Monoclinic SrPtAl2 from first principles

This crystal was built from SrNiAl2 (Cmcm) by replacing Ni by Fe, then replacing Fe by Pt.

Method
r2SCAN: meta-GGA DFT (our DFT code), gave the structure
PBEsol: plane-wave DFT (our DFT code), relaxed for itself
PET-OMat-S: machine-learned potential, relaxed for itself

Computing times, on virtual CPUs of a shared AMD EPYC server
Method | k-points | One run
r2SCAN (our DFT code) | 5×4×4 | 1.9 min on 1 CPU
PBEsol (our DFT code) | 5×4×4 | 67 s on 1 CPU
r2SCAN+rVV10 (our DFT code) | 5×4×4 | 98 s on 4 CPUs
OFR2 (VASP) | 5×4×4 | not given
HSE06 (our DFT code) | 5×4×4 | 96 s on 6 CPUs
PET-OMat-S | n/a | under 1 s on 1 CPU
One run is the wall time to compute the 16-atom cell from scratch, at fixed geometry with those k-points, plus any analysis of its bands, orbitals and charges, which differs between methods.

To within 0.02 Å, the relaxed crystal has the higher symmetry Cmcm. In a test of crystals so near a higher symmetry, about one in twenty had stopped over 1 meV per atom short of its minimum. The density of states is a broadened average over interpolated bands, and can be 20% or more from the value at the Fermi level itself.

Structure
The crystal is monoclinic (P21/m). Its 16-atom cell in extended XYZ format, in Å:
16
Lattice="-2.1137 5.7739 0 0 0 -7.3131 -8.4648 -0.0031 0" pbc="T T T"
Al -8.463 3.688 -6.867
Al -6.348 2.082 -0.446
Al -6.348 2.082 -3.21
Al -8.463 3.688 -4.103
Al -4.231 3.689 -6.867
Al -2.115 2.083 -0.446
Al -2.115 2.083 -3.21
Al -4.231 3.689 -4.103
Pt -6.348 3.233 -5.485
Pt -8.463 2.536 -1.828
Pt -2.115 3.235 -5.485
Pt -4.231 2.538 -1.828
Sr -8.465 0.562 -5.485
Sr -6.346 5.207 -1.828
Sr -4.233 0.563 -5.485
Sr -2.114 5.209 -1.828

Properties
Formation energy (eV/atom): r2SCAN gives −0.892, PBEsol gives −0.801, PET-OMat-S gives −0.806
Volume per atom (Å³): r2SCAN gives 22.34, PBEsol gives 21.68, PET-OMat-S gives 22.33
Bulk modulus (GPa): r2SCAN gives 65, PBEsol gives 64, PET-OMat-S gives 63
Density of states within 0.4 eV of E_F (states/eV per atom): r2SCAN gives 0.44, PBEsol gives 0.47

It has no band gap in r2SCAN. It has none in HSE06 either.

Stability
At 0 K, PBEsol finds no imaginary vibration at the zone centre.